Computed properties of Mg2ScAl3O8 (R-3m)

This crystal was modelled from Mg2InAl3O8 (R-3m; itself made from MgAl2O4 by substitution) by replacing In by Sc.

How was it computed?
PBEsol: plane-wave DFT (VASP), gave the structure
SevenNet-l3i5: machine-learned potential, relaxed for itself

Computing times, on virtual CPUs of a shared server
Method | k-points | One run
PBEsol (VASP) | 6×6×6 | 3 min on 2 CPUs
SevenNet-l3i5 | n/a | 1.8 s on 1 CPU
One run is the wall time to compute the 14-atom cell from scratch, at fixed geometry with those k-points, plus any analysis of its bands, orbitals and charges, which differs between methods.

What does the calculation predict?
Property | PBEsol | SevenNet-l3i5
Band gap (eV) | 4.46 | n/a
Formation energy (eV/atom) | −3.131 | −3.018
Volume per atom (Å³) | 10.10 | 10.38
Bulk modulus (GPa) | n/a | 171
Harmonic-mean electron mass (m_e) | 0.443 | n/a

In PBEsol the gap is nearly direct; the valence edge is mainly O p.

What is known of its stability?
At 0 K, SevenNet-l3i5 finds no imaginary vibration at the zone centre.

Where are the atoms?
The crystal is trigonal (R-3m). Its primitive cell in POSCAR format:
Mg2ScAl3O8
1.0
4.8657 0 3.3449
4.8657 -2.8968 -1.6725
4.8657 2.8968 -1.6725
O Mg Al Sc
8 2 3 1
Direct
0.2118 0.752 0.752
0.238 0.238 0.238
0.248 0.248 0.7882
0.248 0.7882 0.248
0.752 0.752 0.2118
0.752 0.2118 0.752
0.7882 0.248 0.248
0.762 0.762 0.762
0.3771 0.3771 0.3771
0.6229 0.6229 0.6229
0.5 0 0
0 0.5 0
0 0 0.5
0 0 0

Mg has 4 O at 1.95 to 2.03 Å; Sc has 6 O at 2.07 Å; Al has 6 O at 1.92 to 1.97 Å.